Relaxed structures: V7Ir

In V7Ir, one V atom in 28 (site 2 of 3) was replaced by Ti, Mn or Mo. All runs used one cell of 32 atoms, in which the atoms and the lattice relaxed.

Ti substituting for V (site 2 of 3) in V7Ir (I4/mmm), 1 in 28, relaxed in r2SCAN:
{"group": "I4mm", "cell": {"a": 5.964, "c": 23.929}, "sites": [["Ir", "2a", 0, 0, 0.0001], ["Ir", "2a", 0, 0, 0.5005], ["Ir", "4b", 0, 0.5, 0.2495], ["Ti", "2a", 0, 0, 0.8726], ["V", "2a", 0, 0, 0.1266], ["V", "2a", 0, 0, 0.2495], ["V", "2a", 0, 0, 0.3731], ["V", "2a", 0, 0, 0.627], ["V", "2a", 0, 0, 0.7502], ["V", "4b", 0, 0.5, 0.0005], ["V", "4b", 0, 0.5, 0.1231], ["V", "4b", 0, 0.5, 0.3771], ["V", "8c", 0.2463, 0.2463, 0.312], ["V", "8c", 0.2478, 0.2478, 0.4379], ["V", "8c", 0.2497, 0.2497, 0.0636], ["V", "8c", 0.2498, 0.2498, 0.6864]]}

Ti substituting for V (site 2 of 3) in V7Ir (I4/mmm), 1 in 28, relaxed in PBEsol:
{"group": "I4mm", "cell": {"a": 5.925, "c": 23.749}, "sites": [["Ir", "2a", 0, 0, 0.0002], ["Ir", "2a", 0, 0, 0.5005], ["Ir", "4b", 0, 0.5, 0.2496], ["Ti", "2a", 0, 0, 0.8728], ["V", "2a", 0, 0, 0.1265], ["V", "2a", 0, 0, 0.2496], ["V", "2a", 0, 0, 0.3733], ["V", "2a", 0, 0, 0.6267], ["V", "2a", 0, 0, 0.7499], ["V", "4b", 0, 0.5, 0.0005], ["V", "4b", 0, 0.5, 0.1233], ["V", "4b", 0, 0.5, 0.3769], ["V", "8c", 0.2466, 0.2466, 0.3124], ["V", "8c", 0.2479, 0.2479, 0.4376], ["V", "8c", 0.2497, 0.2497, 0.0638], ["V", "8c", 0.2499, 0.2499, 0.6863]]}

Mn substituting for V (site 2 of 3) in V7Ir (I4/mmm), 1 in 28, relaxed in r2SCAN:
{"group": "I4mm", "cell": {"a": 5.94, "c": 23.762}, "sites": [["Ir", "2a", 0, 0, 0.4994], ["Ir", "2a", 0, 0, 0.9999], ["Ir", "4b", 0, 0.5, 0.2505], ["Mn", "2a", 0, 0, 0.8742], ["V", "2a", 0, 0, 0.127], ["V", "2a", 0, 0, 0.25], ["V", "2a", 0, 0, 0.3727], ["V", "2a", 0, 0, 0.6269], ["V", "2a", 0, 0, 0.7505], ["V", "4b", 0, 0.5, 0.1231], ["V", "4b", 0, 0.5, 0.3766], ["V", "4b", 0, 0.5, 0.4994], ["V", "8c", 0.2469, 0.2469, 0.8143], ["V", "8c", 0.2479, 0.2479, 0.9357], ["V", "8c", 0.2496, 0.2496, 0.5629], ["V", "8c", 0.2499, 0.2499, 0.6873]]}

Mn substituting for V (site 2 of 3) in V7Ir (I4/mmm), 1 in 28, relaxed in PBEsol:
{"group": "I4mm", "cell": {"a": 5.9, "c": 23.618}, "sites": [["Ir", "2a", 0, 0, 0.4995], ["Ir", "2a", 0, 0, 0.9998], ["Ir", "4b", 0, 0.5, 0.2504], ["Mn", "2a", 0, 0, 0.8741], ["V", "2a", 0, 0, 0.1267], ["V", "2a", 0, 0, 0.25], ["V", "2a", 0, 0, 0.373], ["V", "2a", 0, 0, 0.6268], ["V", "2a", 0, 0, 0.7507], ["V", "4b", 0, 0.5, 0.1232], ["V", "4b", 0, 0.5, 0.3764], ["V", "4b", 0, 0.5, 0.4994], ["V", "8c", 0.2474, 0.2474, 0.8144], ["V", "8c", 0.2482, 0.2482, 0.9356], ["V", "8c", 0.2496, 0.2496, 0.5631], ["V", "8c", 0.25, 0.25, 0.687]]}

Mo substituting for V (site 2 of 3) in V7Ir (I4/mmm), 1 in 28, relaxed in r2SCAN:
{"group": "I4mm", "cell": {"a": 5.966, "c": 23.876}, "sites": [["Ir", "2a", 0, 0, 0.0011], ["Ir", "2a", 0, 0, 0.5004], ["Ir", "4b", 0, 0.5, 0.2497], ["Mo", "2a", 0, 0, 0.8736], ["V", "2a", 0, 0, 0.1272], ["V", "2a", 0, 0, 0.2497], ["V", "2a", 0, 0, 0.373], ["V", "2a", 0, 0, 0.6267], ["V", "2a", 0, 0, 0.7486], ["V", "4b", 0, 0.5, 0.0001], ["V", "4b", 0, 0.5, 0.1231], ["V", "4b", 0, 0.5, 0.377], ["V", "8c", 0.2489, 0.2489, 0.3128], ["V", "8c", 0.249, 0.249, 0.4371], ["V", "8c", 0.2499, 0.2499, 0.5634], ["V", "8c", 0.25, 0.25, 0.6867]]}

Mo substituting for V (site 2 of 3) in V7Ir (I4/mmm), 1 in 28, relaxed in PBEsol:
{"group": "I4mm", "cell": {"a": 5.926, "c": 23.721}, "sites": [["Ir", "2a", 0, 0, 0.001], ["Ir", "2a", 0, 0, 0.5005], ["Ir", "4b", 0, 0.5, 0.2497], ["Mo", "2a", 0, 0, 0.8737], ["V", "2a", 0, 0, 0.1269], ["V", "2a", 0, 0, 0.2497], ["V", "2a", 0, 0, 0.3732], ["V", "2a", 0, 0, 0.6266], ["V", "2a", 0, 0, 0.7488], ["V", "4b", 0, 0.5, 0.0001], ["V", "4b", 0, 0.5, 0.1233], ["V", "4b", 0, 0.5, 0.3768], ["V", "8c", 0.2488, 0.2488, 0.313], ["V", "8c", 0.2489, 0.2489, 0.437], ["V", "8c", 0.2499, 0.2499, 0.5636], ["V", "8c", 0.25, 0.25, 0.6865]]}
